Monoclinic MnCoBiSb3 from first principles

This crystal was modelled from MnCoSb4 (P2/m; itself made from FeSb2 by substitution) by replacing 25% of the Sb by Bi in an ordered pattern.

Structure relaxed by PBE in the program VASP. Relaxed separately: the machine-learned potential SevenNet-l3i5.

Computing times, on virtual CPUs of a shared server
Method | k-points | One run
PBE (VASP) | 6×11×6 | 4.7 min on 4 CPUs
SevenNet-l3i5 | n/a | under 1 s on 1 CPU
One run is the wall time to compute the 6-atom cell from scratch, at fixed geometry with those k-points, plus any analysis of its bands, orbitals and charges, which differs between methods.

The density of states is a broadened average over interpolated bands, and can be 20% or more from the value at the Fermi level itself. The formation energy's elemental references include antiferromagnetic fcc Mn. Bulk MnCoBiSb3 was computed with parallel spins. At its relaxed geometry under PBE, one antiparallel start ends about 40 meV per magnetic atom higher, and no other order was tried.

The crystal is monoclinic (Pm). Its primitive cell in extended XYZ format, in Å:
6
Lattice="5.7999 0 0.0466 0 -3.4653 0 -0.0522 0 -6.6126" pbc="T T T"
Mn 5.779 0 -0.008
Co 2.939 -1.733 -3.25
Bi 1.151 0 -4.198
Sb 4.54 0 -2.347
Sb 1.779 -1.733 -0.959
Sb 3.981 -1.733 -5.606

At 0 K, SevenNet-l3i5 finds a vibration that is very soft or unstable.

Formation energy (eV/atom): PBE gives −0.016, SevenNet-l3i5 gives −0.045
Spin moment per atom (μB): PBE gives 0.36
Volume per atom (Å³): PBE gives 22.15, SevenNet-l3i5 gives 22.48
Bulk modulus (GPa): SevenNet-l3i5 gives 65
Density of states within 0.4 eV of E_F (states/eV per atom): PBE gives 0.56

It has no band gap in PBE, and the states at the Fermi level are mainly Mn d and Co d.